Relaxed structures: PbTiO3

Biaxial strain was applied to PbTiO3 in the (001) plane. Positive strain is tensile. The atoms and the rest of the lattice relaxed, so that the only stress is the imposed one.

PbTiO3 (P4mm), -2% biaxial strain in the (001) plane, relaxed in PBE (VASP):
{"group": "P4mm", "cell": {"a": 3.765, "c": 4.941}, "sites": [["O", "1b", 0.5, 0.5, 0.9583], ["O", "2c", 0, 0.5, 0.4854], ["Pb", "1a", 0, 0, 0.1581], ["Ti", "1b", 0.5, 0.5, 0.603]]}

PbTiO3 (P4mm), +2% biaxial strain in the (001) plane, relaxed in PBE (VASP):
{"group": "P4mm", "cell": {"a": 3.919, "c": 4.531}, "sites": [["O", "1b", 0.5, 0.5, 0.9748], ["O", "2c", 0, 0.5, 0.4895], ["Pb", "1a", 0, 0, 0.1468], ["Ti", "1b", 0.5, 0.5, 0.5896]]}

PbTiO3 (P4mm), +2% biaxial strain in the (001) plane, other dimensions held, relaxed in PBE (VASP):
{"group": "P4mm", "cell": {"a": 3.919, "c": 4.761}, "sites": [["O", "1b", 0.5, 0.5, 0.9583], ["O", "2c", 0, 0.5, 0.4866], ["Pb", "1a", 0, 0, 0.1644], ["Ti", "1b", 0.5, 0.5, 0.5942]]}
